Relaxed structures: CsICl6

In CsICl6, one Cl atom in 24 was replaced by S or Se. All runs used one cell of 32 atoms, in which the atoms and the lattice relaxed.

S substituting for Cl in CsICl6 (R-3m), 1 in 24, spin-polarized, relaxed in r2SCAN:
32
Lattice="-10.0601 0.0271 0.0147 -5.0066 -8.6716 0 5.0069 2.8903 12.0333" pbc="T T T"
Cl -5.052 -4.886 0.017
Cl -3.301 -1.853 0.017
Cs -5.057 -8.643 0.06
Cl -6.8 -1.855 0.1
I -5.017 -2.885 1.516
Cl -3.235 -3.913 2.925
Cl -6.794 -7.64 2.954
Cs -9.928 -5.83 3.002
Cl -6.726 -3.906 3.013
Cl -4.987 -0.894 3.013
Cl -13.253 -7.666 3.106
Cl -10 -2.033 3.106
I 0.038 -0.022 4.528
Cl -4.91 -6.687 6.036
Cl -1.733 -4.781 6.002
Cs -4.916 -2.943 6
Cl -1.67 -1.076 6.036
S -8.28 -1.001 6.009
Cl -8.318 -4.693 6.092
Cl -5.101 0.878 6.092
I -10.089 -5.737 7.546
Cl -5.07 -4.877 9.037
Cl -0.059 -3.748 8.981
Cl -6.818 -1.844 8.995
Cl -3.319 -1.842 9.037
Cl -3.356 1.938 9.043
Cl 3.216 1.925 8.981
Cs -0.097 0.056 9.082
I -5.077 -2.85 10.503
Cl -6.815 -3.855 11.98
Cl -3.33 -3.859 11.954
Cl -5.076 -0.842 11.98

S substituting for Cl in CsICl6 (R-3m), 1 in 24, spin-polarized, relaxed in PBEsol:
32
Lattice="-9.9762 0.0172 0.0868 -4.9732 -8.6138 0 4.8815 2.9242 11.7764" pbc="T T T"
Cs -5.03 -8.581 0.076
Cl -6.754 -1.843 0.075
I -4.989 -2.862 1.505
Cl -6.751 -7.587 2.895
Cl -3.224 -3.881 2.926
Cs -9.855 -5.795 2.984
Cl -6.698 -3.876 2.993
Cl -4.965 -0.875 2.993
Cl -13.145 -7.626 3.106
Cl -9.914 -2.031 3.106
I 0.045 -0.026 4.464
Cl -1.796 -4.706 5.83
Cs -4.927 -2.898 5.893
Cl -4.871 -6.635 5.962
Cl -8.329 -4.601 6.01
Cl -1.663 -1.078 5.962
S -8.218 -0.998 6.037
Cl -5.153 0.9 6.01
I -10.088 -5.661 7.459
Cl -5.105 -4.808 8.847
Cl -0.144 -3.677 8.826
Cl -6.844 -1.791 8.751
Cl -3.362 -1.789 8.847
Cl 3.112 1.963 8.826
Cs -0.156 0.09 8.906
Cl -3.395 1.96 8.95
I -5.124 -2.784 10.299
Cl -6.863 -3.774 11.77
Cl -3.394 -3.783 11.77
Cl -0.134 -1.934 11.792
Cl -5.136 -0.784 11.77
Cl 1.608 1.083 11.792

S substituting for Cl in CsICl6 (R-3m), 1 in 24, spin-polarized, relaxed in HSE06:
32
Lattice="-10.416 0.0126 0.0165 -5.1971 -9.0016 0 5.1867 3.0065 12.17" pbc="T T T"
Cl -5.274 -4.959 0.037
Cl -3.54 -1.955 0.037
Cs -5.33 -8.925 0.054
Cl -7.013 -1.952 0.188
I -5.211 -2.992 1.541
Cl -3.417 -4.028 2.881
Cl -6.999 -7.962 2.96
Cs -10.084 -6.18 3.034
Cl -6.88 -4.022 3.051
Cl -5.154 -1.032 3.051
Cl -13.827 -8.025 3.22
Cl -10.357 -2.016 3.22
I 0.004 -0.002 4.592
Cl -1.681 -5.03 6.037
Cl -5.112 -7.011 6.091
Cs -4.972 -3.131 6.061
Cl -1.681 -1.069 6.091
S -8.709 -0.973 6.077
Cl -8.644 -4.985 6.217
Cl -5.202 0.977 6.217
I -10.44 -5.975 7.622
Cl -0.085 -3.96 9.007
Cl 3.387 2.054 9.007
Cl -5.268 -4.977 9.149
Cl -6.995 -1.962 9.141
Cl -3.521 -1.951 9.149
Cs -0.25 0.144 9.206
Cl -3.569 2.061 9.173
I -5.264 -2.962 10.607
Cl -3.505 -3.977 12.017
Cl -6.968 -3.966 12.078
Cl -5.247 -0.984 12.078

Se substituting for Cl in CsICl6 (R-3m), 1 in 24, spin-polarized, relaxed in r2SCAN:
32
Lattice="-12.862 1.5426 -0.125 -5.095 -8.8249 0 6.0174 2.4091 9.9794" pbc="T T T"
Cl -12.93 -6.368 0.027
Cl -11.14 -3.268 0.027
Cs -6.697 -7.9 0.26
Cl -3.733 -3.728 0.874
I -5.87 -2.494 1.248
Cl -8.015 -1.256 1.612
Cs -10.096 -5.938 2.177
Cl -3.828 -7.522 2.517
Cl -0.495 -1.748 2.517
Cl -6.507 -4.194 2.96
Cl -4.716 -1.093 2.96
Cl -2.348 1.356 3.753
Cl -12.924 -4.305 3.854
I 0.003 -0.002 4.254
Cs -3.176 -4.05 4.688
Se -10.584 0.227 4.682
Cl -9.692 -4.127 5.225
Cl -6.367 1.632 5.225
Cl -1.222 -1.288 5.984
Cl 0.504 1.702 5.984
I -11.914 -4.888 6.071
Cl -6.449 -4.146 6.534
Cl -4.729 -1.167 6.534
Cl 2.253 -1.301 6.935
Cl 0.439 -4.166 7.055
Cl 3.827 1.703 7.055
Cs -2.632 1.52 7.877
Cl -10.873 -5.489 8.296
I -5.84 -2.511 8.277
Cl -3.382 -3.931 8.51
Cl -1.004 -1.499 9.509
Cl 0.796 1.619 9.509

Se substituting for Cl in CsICl6 (R-3m), 1 in 24, spin-polarized, relaxed in PBEsol:
32
Lattice="-12.6518 1.355 0.2597 -5.1525 -8.9243 0 5.6868 2.6663 9.9575" pbc="T T T"
Cs -6.533 -8.127 0.123
Cl -12.918 -6.481 0.204
Cl -11.151 -3.42 0.204
Cl -3.744 -3.788 1.318
I -5.891 -2.549 1.48
Cl -8.045 -1.305 1.637
Cs -10.192 -6.015 2.392
Cl -3.856 -7.673 2.598
Cl -0.436 -1.749 2.598
Cl -6.646 -4.145 3.218
Cl -4.886 -1.096 3.218
Cl -7.455 -7.595 3.369
Cl -12.995 -4.397 4.1
I -0.106 0.061 4.269
Cs -3.349 -4.016 4.974
Se -10.553 0.143 5.317
Cl -9.76 -4.243 5.432
Cl -6.358 1.65 5.432
Cl -1.492 -1.126 5.969
Cl 0.229 1.855 5.969
I -11.97 -4.988 6.285
Cl -6.546 -4.167 6.753
Cl -4.817 -1.172 6.753
Cl -1.529 -7.045 6.894
Cl 0.184 -4.078 6.894
Cl 1.9 -1.097 7.177
Cs -2.686 1.551 8.036
I -6.027 -2.47 8.465
Cl -5.765 3.328 8.489
Cl -3.61 -3.865 8.903
Cl -1.223 -1.347 9.688
Cl 0.555 1.732 9.688
